Relaxed structures: Bi2O2S

Hydrostatic pressure was applied to Bi2O2S. The atoms and the lattice relaxed at each pressure.

Bi2O2S (Pnnm), relaxed in AM05 (VASP):
{"group": "Pnnm", "cell": {"a": 3.83, "b": 11.923, "c": 3.823}, "sites": [["Bi", "4g", 0.038, 0.3576, 0], ["O", "4g", 0.0287, 0.2498, 0.5], ["S", "2a", 0, 0, 0]]}

Bi2O2S (Pnnm), relaxed in mBEEF (VASP):
{"group": "Pnnm", "cell": {"a": 4.076, "b": 11.992, "c": 3.855}, "sites": [["Bi", "4g", 0.1823, 0.3538, 0], ["O", "4g", 0.1269, 0.2457, 0.5], ["S", "2a", 0, 0, 0]]}

Bi2O2S (Pnnm), at 4 GPa, relaxed in r2SCAN (our DFT code):
{"group": "Pnnm", "cell": {"a": 3.797, "b": 11.816, "c": 3.797}, "sites": [["Bi", "4g", 0.0017, 0.3578, 0], ["O", "4g", 0.0012, 0.25, 0.5], ["S", "2a", 0, 0, 0]]}

Bi2O2S (Pnnm), at 4 GPa, relaxed in PBEsol (our DFT code):
{"group": "Pnnm", "cell": {"a": 3.776, "b": 11.712, "c": 3.775}, "sites": [["Bi", "4g", 0.0002, 0.6405, 0], ["O", "4g", 0.0002, 0.75, 0.5], ["S", "2a", 0, 0, 0]]}

Bi2O2S (Pnnm), at 4 GPa, relaxed in AM05 (VASP):
{"group": "Pnnm", "cell": {"a": 3.778, "b": 11.725, "c": 3.778}, "sites": [["Bi", "4g", 0.0004, 0.6405, 0], ["O", "4g", 0.0003, 0.75, 0.5], ["S", "2a", 0, 0, 0]]}

Bi2O2S (Pnnm), at 8 GPa, relaxed in r2SCAN (our DFT code):
{"group": "Pnnm", "cell": {"a": 3.761, "b": 11.646, "c": 3.76}, "sites": [["Bi", "4g", 0.0006, 0.6407, 0], ["O", "4g", 0.0004, 0.75, 0.5], ["S", "2a", 0, 0, 0]]}

Bi2O2S (Pnnm), at 8 GPa, relaxed in PBEsol (our DFT code):
{"group": "Pnnm", "cell": {"a": 3.739, "b": 11.554, "c": 3.74}, "sites": [["Bi", "4g", 0.0007, 0.3609, 0], ["O", "4g", 0.0005, 0.25, 0.5], ["S", "2a", 0, 0, 0]]}

Bi2O2S (Pnnm), at 8 GPa, relaxed in AM05 (VASP):
{"group": "Pnnm", "cell": {"a": 3.741, "b": 11.565, "c": 3.742}, "sites": [["Bi", "4g", 0.0008, 0.361, 0], ["O", "4g", 0.0006, 0.25, 0.5], ["S", "2a", 0, 0, 0]]}

Bi2O2S (Pnnm), at 8 GPa, relaxed in mBEEF (VASP):
{"group": "Pnnm", "cell": {"a": 3.757, "b": 11.634, "c": 3.758}, "sites": [["Bi", "4g", 0.0006, 0.6403, 0], ["O", "4g", 0.0004, 0.75, 0.5], ["S", "2a", 0, 0, 0]]}

Bi2O2S (started in Pnnm), at 12 GPa, relaxed in r2SCAN (our DFT code):
{"group": "I4/mmm", "cell": {"a": 3.728, "c": 11.507}, "sites": [["Bi", "4e", 0, 0, 0.3605], ["O", "4d", 0, 0.5, 0.25], ["S", "2a", 0, 0, 0]]}

Bi2O2S (started in Pnnm), at 12 GPa, relaxed in PBEsol (our DFT code):
{"group": "I4/mmm", "cell": {"a": 3.707, "c": 11.425}, "sites": [["Bi", "4e", 0, 0, 0.362], ["O", "4d", 0, 0.5, 0.25], ["S", "2a", 0, 0, 0]]}

Bi2O2S (started in Pnnm), at 12 GPa, relaxed in AM05 (VASP):
{"group": "I4/mmm", "cell": {"a": 3.709, "c": 11.435}, "sites": [["Bi", "4e", 0, 0, 0.3622], ["O", "4d", 0, 0.5, 0.25], ["S", "2a", 0, 0, 0]]}

Bi2O2S (started in Pnnm), at 12 GPa, relaxed in mBEEF (VASP):
{"group": "I4/mmm", "cell": {"a": 3.725, "c": 11.486}, "sites": [["Bi", "4e", 0, 0, 0.361], ["O", "4d", 0, 0.5, 0.25], ["S", "2a", 0, 0, 0]]}

Bi2O2S (started in Pnnm), at 16 GPa, relaxed in r2SCAN (our DFT code):
{"group": "I4/mmm", "cell": {"a": 3.7, "c": 11.39}, "sites": [["Bi", "4e", 0, 0, 0.3615], ["O", "4d", 0, 0.5, 0.25], ["S", "2a", 0, 0, 0]]}

Bi2O2S (started in Pnnm), at 16 GPa, relaxed in PBEsol (our DFT code):
{"group": "I4/mmm", "cell": {"a": 3.678, "c": 11.317}, "sites": [["Bi", "4e", 0, 0, 0.3629], ["O", "4d", 0, 0.5, 0.25], ["S", "2a", 0, 0, 0]]}

Bi2O2S (started in Pnnm), at 16 GPa, relaxed in AM05 (VASP):
{"group": "I4/mmm", "cell": {"a": 3.68, "c": 11.328}, "sites": [["Bi", "4e", 0, 0, 0.3631], ["O", "4d", 0, 0.5, 0.25], ["S", "2a", 0, 0, 0]]}

Bi2O2S (started in Pnnm), at 16 GPa, relaxed in mBEEF (VASP):
{"group": "I4/mmm", "cell": {"a": 3.695, "c": 11.361}, "sites": [["Bi", "4e", 0, 0, 0.3621], ["O", "4d", 0, 0.5, 0.25], ["S", "2a", 0, 0, 0]]}
